Relaxed structures: WNbSi4

The outermost plane of Si on both faces of a (001) film of WNbSi4 was replaced by Al, Ge or As. The film has 18 atoms in its cell. They relaxed, at the in-plane lattice that an earlier step gave it.

A (001) film of WNbSi4, about 12 Å thick, relaxed in PBEsol (Quantum ESPRESSO):
18
Lattice="4.5681 0 0 0 4.5681 0 0 0 23.6396" pbc="T T F"
Si 2.284 0 6.661
Si 0 2.284 6.652
Nb 0 0 7.725
W 2.284 2.284 7.945
Si 2.284 0 9.188
Si 0 2.284 9.184
Si 0 0 10.484
Si 2.284 2.284 10.501
Nb 2.284 0 11.82
W 0 2.284 11.82
Si 0 0 13.139
Si 2.284 2.284 13.155
Si 2.284 0 14.452
Si 0 2.284 14.455
W 0 0 15.695
Nb 2.284 2.284 15.915
Si 2.284 0 16.978
Si 0 2.284 16.988

A (001) film of WNbSi4, about 12 Å thick, with Al for the outermost Si, relaxed in PBEsol (Quantum ESPRESSO):
18
Lattice="4.5681 0 0 0 4.5681 0 0 0 23.3443" pbc="T T F"
Al 2.284 0 6.341
Al 0 2.284 6.339
Nb 0 0 7.69
W 2.284 2.284 7.764
Si 2.284 0 8.987
Si 0 2.284 8.987
Si 0 0 10.337
Si 2.284 2.284 10.34
Nb 2.284 0 11.672
W 0 2.284 11.672
Si 0 0 13.004
Si 2.284 2.284 13.007
Si 2.284 0 14.357
Si 0 2.284 14.357
W 0 0 15.58
Nb 2.284 2.284 15.654
Al 2.284 0 17.003
Al 0 2.284 17.005

A (001) film of WNbSi4, about 12 Å thick, with Ge for the outermost Si, relaxed in PBEsol (Quantum ESPRESSO):
18
Lattice="4.5681 0 0 0 4.5681 0 0 0 23.3443" pbc="T T F"
Ge 0 2.284 6.32
Ge 2.284 0 6.359
Nb 0 0 7.62
W 2.284 2.284 7.798
Si 2.284 0 9.017
Si 0 2.284 9.008
Si 0 0 10.334
Si 2.284 2.284 10.353
Nb 2.284 0 11.672
W 0 2.284 11.672
Si 0 0 12.991
Si 2.284 2.284 13.011
Si 2.284 0 14.327
Si 0 2.284 14.336
W 0 0 15.546
Nb 2.284 2.284 15.724
Ge 2.284 0 16.986
Ge 0 2.284 17.024

A (001) film of WNbSi4, about 12 Å thick, with As for the outermost Si, relaxed in PBEsol (Quantum ESPRESSO):
18
Lattice="4.5681 0 0 0 4.5681 0 0 0 23.3443" pbc="T T F"
As 2.284 0 6.269
As 0 2.284 6.265
Nb 0 0 7.575
W 2.284 2.284 7.779
Si 2.284 0 9.031
Si 0 2.284 9.026
Si 0 0 10.337
Si 2.284 2.284 10.352
Nb 2.284 0 11.672
W 0 2.284 11.672
Si 0 0 12.992
Si 2.284 2.284 13.007
Si 2.284 0 14.313
Si 0 2.284 14.318
W 0 0 15.566
Nb 2.284 2.284 15.769
As 2.284 0 17.075
As 0 2.284 17.079
